Relaxed structures: ScSb3Se6

In ScSb3Se6, every Sb atom was replaced by As, In or Bi. Each began in the structure of ScSb3Se6, and the atoms and the lattice relaxed within its symmetry.

ScSb3Se6 (R3m), relaxed in rVV10 (our DFT code):
{"group": "R3m", "cell": {"a": 4.063, "c": 57.456}, "sites": [["Sb", "3a", 0, 0, 0.1987], ["Sb", "3a", 0, 0, 0.3001], ["Sb", "3a", 0, 0, 0.7009], ["Sc", "3a", 0, 0, 0.8004], ["Se", "3a", 0, 0, 0.1113], ["Se", "3a", 0, 0, 0.3949], ["Se", "3a", 0, 0, 0.4963], ["Se", "3a", 0, 0, 0.6053], ["Se", "3a", 0, 0, 0.8925], ["Se", "3a", 0, 0, 0.9997]]}

ScSb3Se6 (R3m), relaxed in LDA (SIESTA):
{"group": "R3m", "cell": {"a": 3.968, "c": 55.635}, "sites": [["Sb", "3a", 0, 0, 0.2991], ["Sb", "3a", 0, 0, 0.7003], ["Sb", "3a", 0, 0, 0.8012], ["Sc", "3a", 0, 0, 0.1997], ["Se", "3a", 0, 0, 0.0004], ["Se", "3a", 0, 0, 0.1064], ["Se", "3a", 0, 0, 0.396], ["Se", "3a", 0, 0, 0.5037], ["Se", "3a", 0, 0, 0.6041], ["Se", "3a", 0, 0, 0.8892]]}

ScAs3Se6 (R3m), relaxed in rVV10 (our DFT code):
{"group": "R3m", "cell": {"a": 3.878, "c": 55.833}, "sites": [["As", "3a", 0, 0, 0.1999], ["As", "3a", 0, 0, 0.3011], ["As", "3a", 0, 0, 0.6988], ["Sc", "3a", 0, 0, 0.8013], ["Se", "3a", 0, 0, 0.1096], ["Se", "3a", 0, 0, 0.3915], ["Se", "3a", 0, 0, 0.4991], ["Se", "3a", 0, 0, 0.6077], ["Se", "3a", 0, 0, 0.8921], ["Se", "3a", 0, 0, 0.999]]}

ScAs3Se6 (R3m), relaxed in LDA (SIESTA):
{"group": "R3m", "cell": {"a": 3.792, "c": 54.06}, "sites": [["As", "3a", 0, 0, 0.3011], ["As", "3a", 0, 0, 0.6991], ["As", "3a", 0, 0, 0.8], ["Sc", "3a", 0, 0, 0.1989], ["Se", "3a", 0, 0, 0.001], ["Se", "3a", 0, 0, 0.1069], ["Se", "3a", 0, 0, 0.3935], ["Se", "3a", 0, 0, 0.5009], ["Se", "3a", 0, 0, 0.6076], ["Se", "3a", 0, 0, 0.891]]}

ScIn3Se6 (R3m), relaxed in rVV10 (our DFT code):
{"group": "R3m", "cell": {"a": 4.016, "c": 56.192}, "sites": [["In", "3a", 0, 0, 0.2994], ["In", "3a", 0, 0, 0.7004], ["In", "3a", 0, 0, 0.8001], ["Sc", "3a", 0, 0, 0.1996], ["Se", "3a", 0, 0, 0.0003], ["Se", "3a", 0, 0, 0.1092], ["Se", "3a", 0, 0, 0.3918], ["Se", "3a", 0, 0, 0.5017], ["Se", "3a", 0, 0, 0.6084], ["Se", "3a", 0, 0, 0.8892]]}

ScIn3Se6 (R3m), relaxed in LDA (SIESTA):
{"group": "R3m", "cell": {"a": 3.911, "c": 54.537}, "sites": [["In", "3a", 0, 0, 0.2995], ["In", "3a", 0, 0, 0.7005], ["In", "3a", 0, 0, 0.8001], ["Sc", "3a", 0, 0, 0.1995], ["Se", "3a", 0, 0, 0.0004], ["Se", "3a", 0, 0, 0.1087], ["Se", "3a", 0, 0, 0.3923], ["Se", "3a", 0, 0, 0.5014], ["Se", "3a", 0, 0, 0.608], ["Se", "3a", 0, 0, 0.8896]]}

ScBi3Se6 (R3m), relaxed in rVV10 (our DFT code):
{"group": "R3m", "cell": {"a": 4.14, "c": 58.022}, "sites": [["Bi", "3a", 0, 0, 0.1982], ["Bi", "3a", 0, 0, 0.2995], ["Bi", "3a", 0, 0, 0.7017], ["Sc", "3a", 0, 0, 0.8], ["Se", "3a", 0, 0, 0.112], ["Se", "3a", 0, 0, 0.3962], ["Se", "3a", 0, 0, 0.4954], ["Se", "3a", 0, 0, 0.6045], ["Se", "3a", 0, 0, 0.8924], ["Se", "3a", 0, 0, 0]]}

ScBi3Se6 (R3m), relaxed in LDA (SIESTA):
{"group": "R3m", "cell": {"a": 4.044, "c": 56.15}, "sites": [["Bi", "3a", 0, 0, 0.1984], ["Bi", "3a", 0, 0, 0.2991], ["Bi", "3a", 0, 0, 0.7018], ["Sc", "3a", 0, 0, 0.8], ["Se", "3a", 0, 0, 0.1116], ["Se", "3a", 0, 0, 0.3972], ["Se", "3a", 0, 0, 0.4954], ["Se", "3a", 0, 0, 0.6032], ["Se", "3a", 0, 0, 0.8936], ["Se", "3a", 0, 0, 0.9998]]}

ScAs3Se6 (R3m), held on the lattice of ScSb3Se6, relaxed in r2SCAN+D3(BJ) (our DFT code):
{"group": "R3m", "cell": {"a": 3.979, "c": 57.635}, "sites": [["As", "3a", 0, 0, 0.3043], ["As", "3a", 0, 0, 0.6968], ["As", "3a", 0, 0, 0.8021], ["Sc", "3a", 0, 0, 0.1966], ["Se", "3a", 0, 0, 0.0009], ["Se", "3a", 0, 0, 0.1123], ["Se", "3a", 0, 0, 0.3877], ["Se", "3a", 0, 0, 0.4999], ["Se", "3a", 0, 0, 0.6137], ["Se", "3a", 0, 0, 0.8856]]}

ScAs3Se6 (R3m), held on the lattice of ScSb3Se6, relaxed in rVV10 (our DFT code):
{"group": "R3m", "cell": {"a": 4.063, "c": 57.454}, "sites": [["As", "3a", 0, 0, 0.1996], ["As", "3a", 0, 0, 0.3013], ["As", "3a", 0, 0, 0.6964], ["Sc", "3a", 0, 0, 0.8032], ["Se", "3a", 0, 0, 0.114], ["Se", "3a", 0, 0, 0.3875], ["Se", "3a", 0, 0, 0.5001], ["Se", "3a", 0, 0, 0.6096], ["Se", "3a", 0, 0, 0.89], ["Se", "3a", 0, 0, 0.9982]]}

ScAs3Se6 (R3m), held on the lattice of ScSb3Se6, relaxed in LDA (SIESTA):
{"group": "R3m", "cell": {"a": 3.968, "c": 55.634}, "sites": [["As", "3a", 0, 0, 0.3063], ["As", "3a", 0, 0, 0.7012], ["As", "3a", 0, 0, 0.798], ["Sc", "3a", 0, 0, 0.1942], ["Se", "3a", 0, 0, 0.0044], ["Se", "3a", 0, 0, 0.1068], ["Se", "3a", 0, 0, 0.3937], ["Se", "3a", 0, 0, 0.4972], ["Se", "3a", 0, 0, 0.6145], ["Se", "3a", 0, 0, 0.8836]]}
